Relaxed structures: Pt2CuAl

In Pt2CuAl, every Pt atom was replaced by Ru or Pd. Each began in the structure of Pt2CuAl, and the atoms and the lattice relaxed within its symmetry.

Pt2CuAl (I4/mmm), relaxed in GAM (VASP):
{"group": "I4/mmm", "cell": {"a": 4.099, "c": 6.77}, "sites": [["Al", "2b", 0, 0, 0.5], ["Cu", "2a", 0, 0, 0], ["Pt", "4d", 0, 0.5, 0.25]]}

Pt2CuAl (I4/mmm), relaxed in r2SCAN+rVV10 (our DFT code):
{"group": "I4/mmm", "cell": {"a": 3.988, "c": 6.855}, "sites": [["Al", "2b", 0, 0, 0.5], ["Cu", "2a", 0, 0, 0], ["Pt", "4d", 0, 0.5, 0.25]]}

Ru2CuAl (Fm-3m), unstable to distortion according to a learned potential, relaxed in PBEsol (our DFT code):
{"group": "Fm-3m", "cell": {"a": 5.902}, "sites": [["Al", "4b", 0, 0, 0.5], ["Cu", "4a", 0, 0, 0], ["Ru", "8c", 0.25, 0.25, 0.25]]}

Ru2CuAl (Fm-3m), unstable to distortion according to a learned potential, relaxed in GAM (VASP):
{"group": "Fm-3m", "cell": {"a": 5.979}, "sites": [["Al", "4b", 0, 0, 0.5], ["Cu", "4a", 0, 0, 0], ["Ru", "8c", 0.25, 0.25, 0.25]]}

Ru2CuAl (Fm-3m), unstable to distortion according to a learned potential, relaxed in r2SCAN+rVV10 (our DFT code):
{"group": "Fm-3m", "cell": {"a": 5.904}, "sites": [["Al", "4b", 0, 0, 0.5], ["Cu", "4a", 0, 0, 0], ["Ru", "8c", 0.25, 0.25, 0.25]]}

Ru2CuAl (Fm-3m), unstable to distortion according to a learned potential, relaxed in HSE06 (our DFT code):
{"group": "Fm-3m", "cell": {"a": 5.907}, "sites": [["Al", "4b", 0, 0, 0.5], ["Cu", "4a", 0, 0, 0], ["Ru", "8c", 0.25, 0.25, 0.25]]}

Pd2CuAl (I4/mmm), relaxed in LDA (VASP):
{"group": "I4/mmm", "cell": {"a": 3.957, "c": 6.687}, "sites": [["Al", "2b", 0, 0, 0.5], ["Cu", "2a", 0, 0, 0], ["Pd", "4d", 0, 0.5, 0.25]]}

Pd2CuAl (I4/mmm), relaxed in GAM (VASP):
{"group": "I4/mmm", "cell": {"a": 4.192, "c": 6.507}, "sites": [["Al", "2b", 0, 0, 0.5], ["Cu", "2a", 0, 0, 0], ["Pd", "4d", 0, 0.5, 0.25]]}

Pd2CuAl (I4/mmm), relaxed in r2SCAN+rVV10 (our DFT code):
{"group": "I4/mmm", "cell": {"a": 4.009, "c": 6.686}, "sites": [["Al", "2b", 0, 0, 0.5], ["Cu", "2a", 0, 0, 0], ["Pd", "4d", 0, 0.5, 0.25]]}

Ru2CuAl (I4/mmm), held on the lattice of Pt2CuAl, relaxed in r2SCAN (our DFT code):
{"group": "I4/mmm", "cell": {"a": 4.001, "c": 6.876}, "sites": [["Al", "2b", 0, 0, 0.5], ["Cu", "2a", 0, 0, 0], ["Ru", "4d", 0, 0.5, 0.25]]}

Ru2CuAl (I4/mmm), held on the lattice of Pt2CuAl, relaxed in PBEsol (our DFT code):
{"group": "I4/mmm", "cell": {"a": 3.973, "c": 6.904}, "sites": [["Al", "2b", 0, 0, 0.5], ["Cu", "2a", 0, 0, 0], ["Ru", "4d", 0, 0.5, 0.25]]}

Ru2CuAl (I4/mmm), held on the lattice of Pt2CuAl, relaxed in GAM (VASP):
{"group": "I4/mmm", "cell": {"a": 4.098, "c": 6.771}, "sites": [["Al", "2b", 0, 0, 0.5], ["Cu", "2a", 0, 0, 0], ["Ru", "4d", 0, 0.5, 0.25]]}

Ru2CuAl (I4/mmm), held on the lattice of Pt2CuAl, relaxed in r2SCAN+rVV10 (our DFT code):
{"group": "I4/mmm", "cell": {"a": 3.988, "c": 6.855}, "sites": [["Al", "2b", 0, 0, 0.5], ["Cu", "2a", 0, 0, 0], ["Ru", "4d", 0, 0.5, 0.25]]}

Ru2CuAl (I4/mmm), held on the lattice of Pt2CuAl, relaxed in HSE06 (our DFT code):
{"group": "I4/mmm", "cell": {"a": 4.008, "c": 6.86}, "sites": [["Al", "2b", 0, 0, 0.5], ["Cu", "2a", 0, 0, 0], ["Ru", "4d", 0, 0.5, 0.25]]}
